Relaxed structures: BaSr2CaTe4

In BaSr2CaTe4, every Ca atom was replaced by Mg, Zn or Cd. Each began in the structure of BaSr2CaTe4, and the atoms and the lattice relaxed within its symmetry.

BaSr2CaTe4 (P2/m), relaxed in rMS-RPBEl (VASP):
{"group": "P2/m", "cell": {"a": 8.34, "b": 4.814, "c": 8.341, "beta": 109.45}, "sites": [["Ba", "1a", 0, 0, 0], ["Ca", "1f", 0, 0.5, 0.5], ["Sr", "1e", 0.5, 0.5, 0], ["Sr", "1g", 0.5, 0, 0.5], ["Te", "2m", 0.246, 0, 0.7383], ["Te", "2n", 0.2538, 0.5, 0.2618]]}

BaSr2MgTe4 (P2/m), relaxed in r2SCAN (our DFT code):
{"group": "P2/m", "cell": {"a": 8.147, "b": 4.686, "c": 8.15, "beta": 109.55}, "sites": [["Ba", "1a", 0, 0, 0], ["Mg", "1e", 0.5, 0.5, 0], ["Sr", "1f", 0, 0.5, 0.5], ["Sr", "1g", 0.5, 0, 0.5], ["Te", "2m", 0.2764, 0, 0.7675], ["Te", "2n", 0.2673, 0.5, 0.2511]]}

BaSr2MgTe4 (P2/m), relaxed in rMS-RPBEl (VASP):
{"group": "P2/m", "cell": {"a": 8.228, "b": 4.729, "c": 8.243, "beta": 109.64}, "sites": [["Ba", "1a", 0, 0, 0], ["Mg", "1e", 0.5, 0.5, 0], ["Sr", "1f", 0, 0.5, 0.5], ["Sr", "1g", 0.5, 0, 0.5], ["Te", "2m", 0.2788, 0, 0.7707], ["Te", "2n", 0.2656, 0.5, 0.2507]]}

BaSr2ZnTe4 (P2/m), unstable to distortion according to a learned potential, relaxed in r2SCAN (our DFT code):
{"group": "P2/m", "cell": {"a": 8.3, "b": 4.531, "c": 8.388, "beta": 111.17}, "sites": [["Ba", "1a", 0, 0, 0], ["Sr", "1f", 0, 0.5, 0.5], ["Sr", "1g", 0.5, 0, 0.5], ["Te", "2m", 0.2992, 0, 0.7901], ["Te", "2n", 0.2461, 0.5, 0.2731], ["Zn", "1e", 0.5, 0.5, 0]]}

BaSr2ZnTe4 (P2/m), unstable to distortion according to a learned potential, relaxed in rMS-RPBEl (VASP):
{"group": "P2/m", "cell": {"a": 8.463, "b": 4.559, "c": 8.561, "beta": 112.01}, "sites": [["Ba", "1a", 0, 0, 0], ["Sr", "1f", 0, 0.5, 0.5], ["Sr", "1g", 0.5, 0, 0.5], ["Te", "2m", 0.3025, 0, 0.7944], ["Te", "2n", 0.2399, 0.5, 0.2771], ["Zn", "1e", 0.5, 0.5, 0]]}

BaSr2CdTe4 (P2/m), unstable to distortion according to a learned potential, relaxed in r2SCAN (our DFT code):
{"group": "P2/m", "cell": {"a": 8.214, "b": 4.674, "c": 8.274, "beta": 110.37}, "sites": [["Ba", "1a", 0, 0, 0], ["Cd", "1e", 0.5, 0.5, 0], ["Sr", "1f", 0, 0.5, 0.5], ["Sr", "1g", 0.5, 0, 0.5], ["Te", "2m", 0.2814, 0, 0.772], ["Te", "2n", 0.2563, 0.5, 0.2623]]}

BaSr2CdTe4 (P2/m), unstable to distortion according to a learned potential, relaxed in rMS-RPBEl (VASP):
{"group": "P2/m", "cell": {"a": 8.362, "b": 4.694, "c": 8.443, "beta": 111.06}, "sites": [["Ba", "1a", 0, 0, 0], ["Cd", "1e", 0.5, 0.5, 0], ["Sr", "1f", 0, 0.5, 0.5], ["Sr", "1g", 0.5, 0, 0.5], ["Te", "2m", 0.2875, 0, 0.7789], ["Te", "2n", 0.2488, 0.5, 0.2678]]}
